Relaxed structures: Pb6SSe5

The amount of In in Pb6SSe5 was varied, by putting it in place of one Pb atom (site 2 of 4) in cells of 24 and 12 atoms. In each cell the atoms and the lattice relaxed.

In substituting for Pb (site 2 of 4) in Pb6SSe5 (P2/m), 8.33% In, spin-polarized, relaxed in PBE (VASP):
{"group": "C2/m", "cell": {"a": 15.081, "b": 8.711, "c": 13.068, "beta": 125.24}, "sites": [["In", "2a", 0, 0, 0], ["Pb", "2b", 0, 0.5, 0], ["Pb", "4e", 0.25, 0.25, 0], ["Pb", "4i", 0.0015, 0, 0.3389], ["Pb", "4i", 0.0027, 0.5, 0.6661], ["Pb", "8j", 0.2456, 0.2514, 0.6638], ["S", "4h", 0, 0.2554, 0.5], ["Se", "4i", 0.2442, 0, 0.1624], ["Se", "4i", 0.2479, 0.5, 0.4976], ["Se", "4i", 0.2493, 0, 0.8324], ["Se", "8j", 0.0019, 0.2437, 0.1675]]}

In substituting for Pb (site 2 of 4) in Pb6SSe5 (P2/m), 16.7% In, relaxed in PBE (VASP):
12
Lattice="0 -4.3236 0 -7.5395 0 0.0224 0.0318 0 -10.6401" pbc="T T T"
Se -1.287 -2.162 -8.903
Se -4.946 0 -8.894
Pb -6.306 -2.162 -7.053
Pb -2.455 0 -7.062
Se -3.754 -2.162 -5.309
S 0.016 0 -5.32
Pb -1.202 -2.162 -3.565
Pb -5.053 0 -3.556
Se -6.22 -2.162 -1.715
Se -2.562 0 -1.724
In -3.77 -2.162 0.011
Pb 0 0 0
